Relaxed structures: MnCr2SnO6

In MnCr2SnO6, one Cr atom in 8 (site 2 of 2) was replaced by Fe or Ni. All runs used one cell of 40 atoms, in which the atoms and the lattice relaxed.

Fe substituting for Cr (site 2 of 2) in MnCr2SnO6 (R3), 1 in 8, spin-polarized, relaxed in r2SCAN:
{"group": "R3", "cell": {"a": 10.348, "c": 13.848}, "sites": [["Cr", "3a", 0, 0, 0.7864], ["Cr", "9b", 0.0004, 0.5004, 0.2855], ["Cr", "9b", 0.1668, 0.334, 0.1203], ["Fe", "3a", 0, 0, 0.28], ["Mn", "3a", 0, 0, 0.9994], ["Mn", "9b", 0.0001, 0.4999, 0.9991], ["O", "9b", 0.0178, 0.8413, 0.213], ["O", "9b", 0.0185, 0.343, 0.214], ["O", "9b", 0.0271, 0.6775, 0.7161], ["O", "9b", 0.0279, 0.1774, 0.7163], ["O", "9b", 0.1501, 0.4718, 0.7169], ["O", "9b", 0.157, 0.6751, 0.2134], ["O", "9b", 0.1575, 0.0167, 0.3836], ["O", "9b", 0.1584, 0.1473, 0.8799], ["Sn", "3a", 0, 0, 0.4879], ["Sn", "9b", 0.0014, 0.5007, 0.4898]]}

Fe substituting for Cr (site 2 of 2) in MnCr2SnO6 (R3), 1 in 8, spin-polarized, relaxed in PBEsol:
{"group": "R3", "cell": {"a": 10.287, "c": 13.766}, "sites": [["Cr", "3a", 0, 0, 0.7859], ["Cr", "9b", 0.0009, 0.5007, 0.2862], ["Cr", "9b", 0.1665, 0.3342, 0.1195], ["Fe", "3a", 0, 0, 0.2801], ["Mn", "3a", 0, 0, 0.9984], ["Mn", "9b", 0.1665, 0.8331, 0.329], ["O", "9b", 0.0211, 0.8415, 0.2131], ["O", "9b", 0.0213, 0.3444, 0.2155], ["O", "9b", 0.0234, 0.6759, 0.7154], ["O", "9b", 0.0256, 0.1764, 0.7163], ["O", "9b", 0.1513, 0.4734, 0.7168], ["O", "9b", 0.1563, 0.6762, 0.2143], ["O", "9b", 0.1576, 0.1443, 0.8811], ["O", "9b", 0.1593, 0.0136, 0.3831], ["Sn", "3a", 0, 0, 0.4873], ["Sn", "9b", 0.0017, 0.5012, 0.4915]]}

Fe substituting for Cr (site 2 of 2) in MnCr2SnO6 (R3), 1 in 8, spin-polarized, relaxed in r2SCAN+rVV10:
{"group": "R3", "cell": {"a": 10.328, "c": 13.785}, "sites": [["Cr", "3a", 0, 0, 0.7862], ["Cr", "9b", 0.0004, 0.5003, 0.2855], ["Cr", "9b", 0.1668, 0.334, 0.1201], ["Fe", "3a", 0, 0, 0.28], ["Mn", "3a", 0, 0, 0.9998], ["Mn", "9b", 0.0001, 0.4999, 0.9995], ["O", "9b", 0.0181, 0.8415, 0.213], ["O", "9b", 0.0188, 0.3433, 0.214], ["O", "9b", 0.027, 0.6774, 0.7159], ["O", "9b", 0.0278, 0.1774, 0.7161], ["O", "9b", 0.1501, 0.4718, 0.7167], ["O", "9b", 0.1568, 0.6751, 0.2134], ["O", "9b", 0.1575, 0.0167, 0.3833], ["O", "9b", 0.1583, 0.147, 0.8799], ["Sn", "3a", 0, 0, 0.4882], ["Sn", "9b", 0.0014, 0.5007, 0.4902]]}

Ni substituting for Cr (site 2 of 2) in MnCr2SnO6 (R3), 1 in 8, spin-polarized, relaxed in r2SCAN:
{"group": "R3", "cell": {"a": 10.311, "c": 13.842}, "sites": [["Cr", "3a", 0, 0, 0.7865], ["Cr", "9b", 0.001, 0.5012, 0.2863], ["Cr", "9b", 0.1648, 0.3334, 0.1199], ["Mn", "3a", 0, 0, 0.9999], ["Mn", "9b", 0.0019, 0.5011, 0.9932], ["Ni", "3a", 0, 0, 0.2823], ["O", "9b", 0.018, 0.3417, 0.2157], ["O", "9b", 0.0201, 0.8398, 0.2115], ["O", "9b", 0.0224, 0.6753, 0.715], ["O", "9b", 0.0267, 0.1781, 0.7169], ["O", "9b", 0.1511, 0.4712, 0.7166], ["O", "9b", 0.1573, 0.0075, 0.3858], ["O", "9b", 0.1588, 0.1469, 0.8801], ["O", "9b", 0.1606, 0.6799, 0.2162], ["Sn", "3a", 0, 0, 0.4857], ["Sn", "9b", 0.0006, 0.5018, 0.4905]]}

Ni substituting for Cr (site 2 of 2) in MnCr2SnO6 (R3), 1 in 8, spin-polarized, relaxed in PBEsol:
{"group": "R3", "cell": {"a": 10.26, "c": 13.742}, "sites": [["Cr", "3a", 0, 0, 0.7861], ["Cr", "9b", 0.0013, 0.5015, 0.2867], ["Cr", "9b", 0.1651, 0.3336, 0.1192], ["Mn", "3a", 0, 0, 0.9987], ["Mn", "9b", 0.0002, 0.5004, 0.9923], ["Ni", "3a", 0, 0, 0.2833], ["O", "9b", 0.021, 0.3447, 0.2158], ["O", "9b", 0.0211, 0.6745, 0.7151], ["O", "9b", 0.0229, 0.8421, 0.2125], ["O", "9b", 0.0252, 0.1768, 0.7168], ["O", "9b", 0.1519, 0.4732, 0.7162], ["O", "9b", 0.1578, 0.1444, 0.8813], ["O", "9b", 0.1586, 0.6794, 0.216], ["O", "9b", 0.1593, 0.0078, 0.3837], ["Sn", "3a", 0, 0, 0.4851], ["Sn", "9b", 0.0001, 0.5013, 0.4924]]}

Ni substituting for Cr (site 2 of 2) in MnCr2SnO6 (R3), 1 in 8, spin-polarized, relaxed in r2SCAN+rVV10:
{"group": "R3", "cell": {"a": 10.29, "c": 13.781}, "sites": [["Cr", "3a", 0, 0, 0.7864], ["Cr", "9b", 0.001, 0.5012, 0.2862], ["Cr", "9b", 0.1648, 0.3335, 0.1198], ["Mn", "3a", 0, 0, 0.0004], ["Mn", "9b", 0.0016, 0.5009, 0.9934], ["Ni", "3a", 0, 0, 0.2824], ["O", "9b", 0.0183, 0.3421, 0.2156], ["O", "9b", 0.0204, 0.8402, 0.2116], ["O", "9b", 0.0224, 0.6752, 0.715], ["O", "9b", 0.0266, 0.178, 0.7167], ["O", "9b", 0.151, 0.4713, 0.7164], ["O", "9b", 0.1573, 0.0075, 0.3855], ["O", "9b", 0.1587, 0.1467, 0.8801], ["O", "9b", 0.1604, 0.68, 0.2162], ["Sn", "3a", 0, 0, 0.4859], ["Sn", "9b", 0.0005, 0.5017, 0.4909]]}
